Relaxed structures: Y2V2O7

In Y2V2O7, one V atom in 8 was replaced by Fe or In. All runs used one cell of 44 atoms, in which the atoms and the lattice relaxed.

Fe substituting for V in Y2V2O7 (Fd-3m), 1 in 8, spin-polarized, relaxed in r2SCAN:
{"group": "P2/m", "cell": {"a": 7.045, "b": 7.099, "c": 9.998, "beta": 90.7}, "sites": [["Fe", "1g", 0.5, 0, 0.5], ["O", "2m", 0.2425, 0, 0.5788], ["O", "2m", 0.2475, 0, 0.8741], ["O", "2m", 0.25, 0, 0.1717], ["O", "2n", 0.2491, 0.5, 0.9186], ["O", "2n", 0.2494, 0.5, 0.3266], ["O", "2n", 0.2518, 0.5, 0.6252], ["O", "4o", 0.0482, 0.2074, 0.3744], ["O", "4o", 0.0504, 0.2983, 0.1241], ["O", "4o", 0.4535, 0.2963, 0.1233], ["O", "4o", 0.4544, 0.209, 0.3717], ["V", "1b", 0, 0.5, 0], ["V", "1c", 0, 0, 0.5], ["V", "1e", 0.5, 0.5, 0], ["V", "4o", 0.2534, 0.248, 0.2547], ["Y", "1a", 0, 0, 0], ["Y", "1d", 0.5, 0, 0], ["Y", "1f", 0, 0.5, 0.5], ["Y", "1h", 0.5, 0.5, 0.5], ["Y", "4o", 0.2465, 0.2524, 0.7524]]}

Fe substituting for V in Y2V2O7 (Fd-3m), 1 in 8, spin-polarized, relaxed in PBEsol:
{"group": "P2/m", "cell": {"a": 7.006, "b": 7.045, "c": 9.939, "beta": 90.6}, "sites": [["Fe", "1g", 0.5, 0, 0.5], ["O", "2m", 0.2474, 0, 0.5782], ["O", "2m", 0.2479, 0, 0.8743], ["O", "2m", 0.2497, 0, 0.1709], ["O", "2n", 0.2485, 0.5, 0.3258], ["O", "2n", 0.2503, 0.5, 0.9215], ["O", "2n", 0.251, 0.5, 0.6253], ["O", "4o", 0.0468, 0.2055, 0.3749], ["O", "4o", 0.0507, 0.3, 0.1243], ["O", "4o", 0.4531, 0.2972, 0.1241], ["O", "4o", 0.4563, 0.2091, 0.3727], ["V", "1b", 0, 0.5, 0], ["V", "1c", 0, 0, 0.5], ["V", "1e", 0.5, 0.5, 0], ["V", "4o", 0.255, 0.2456, 0.2571], ["Y", "1a", 0, 0, 0], ["Y", "1d", 0.5, 0, 0], ["Y", "1f", 0, 0.5, 0.5], ["Y", "1h", 0.5, 0.5, 0.5], ["Y", "4o", 0.2475, 0.2521, 0.7523]]}

In substituting for V in Y2V2O7 (Fd-3m), 1 in 8, spin-polarized, relaxed in r2SCAN:
{"group": "P2/m", "cell": {"a": 7.076, "b": 7.142, "c": 10.053, "beta": 90.72}, "sites": [["In", "1g", 0.5, 0, 0.5], ["O", "2m", 0.2313, 0, 0.5907], ["O", "2m", 0.2477, 0, 0.8755], ["O", "2m", 0.2519, 0, 0.1734], ["O", "2n", 0.2415, 0.5, 0.3224], ["O", "2n", 0.2476, 0.5, 0.919], ["O", "2n", 0.2486, 0.5, 0.6255], ["O", "4o", 0.05, 0.297, 0.1236], ["O", "4o", 0.0574, 0.2066, 0.3766], ["O", "4o", 0.4519, 0.2978, 0.1207], ["O", "4o", 0.4607, 0.2247, 0.3656], ["V", "1b", 0, 0.5, 0], ["V", "1c", 0, 0, 0.5], ["V", "1e", 0.5, 0.5, 0], ["V", "4o", 0.2531, 0.251, 0.2524], ["Y", "1a", 0, 0, 0], ["Y", "1d", 0.5, 0, 0], ["Y", "1f", 0, 0.5, 0.5], ["Y", "1h", 0.5, 0.5, 0.5], ["Y", "4o", 0.2445, 0.2538, 0.7543]]}

In substituting for V in Y2V2O7 (Fd-3m), 1 in 8, spin-polarized, relaxed in PBEsol:
{"group": "P2/m", "cell": {"a": 7.098, "b": 7.066, "c": 10.037, "beta": 90.11}, "sites": [["In", "1d", 0.5, 0, 0], ["O", "2m", 0.231, 0, 0.8975], ["O", "2m", 0.2497, 0, 0.6204], ["O", "2m", 0.2544, 0, 0.3246], ["O", "2n", 0.2354, 0.5, 0.1843], ["O", "2n", 0.2426, 0.5, 0.8744], ["O", "2n", 0.2511, 0.5, 0.5752], ["O", "4o", 0.0513, 0.2975, 0.376], ["O", "4o", 0.078, 0.1963, 0.1157], ["O", "4o", 0.4541, 0.2959, 0.3778], ["O", "4o", 0.462, 0.2299, 0.134], ["V", "1a", 0, 0, 0], ["V", "1f", 0, 0.5, 0.5], ["V", "1h", 0.5, 0.5, 0.5], ["V", "4o", 0.2439, 0.2513, 0.25], ["Y", "1b", 0, 0.5, 0], ["Y", "1c", 0, 0, 0.5], ["Y", "1e", 0.5, 0.5, 0], ["Y", "1g", 0.5, 0, 0.5], ["Y", "4o", 0.2673, 0.2524, 0.7445]]}
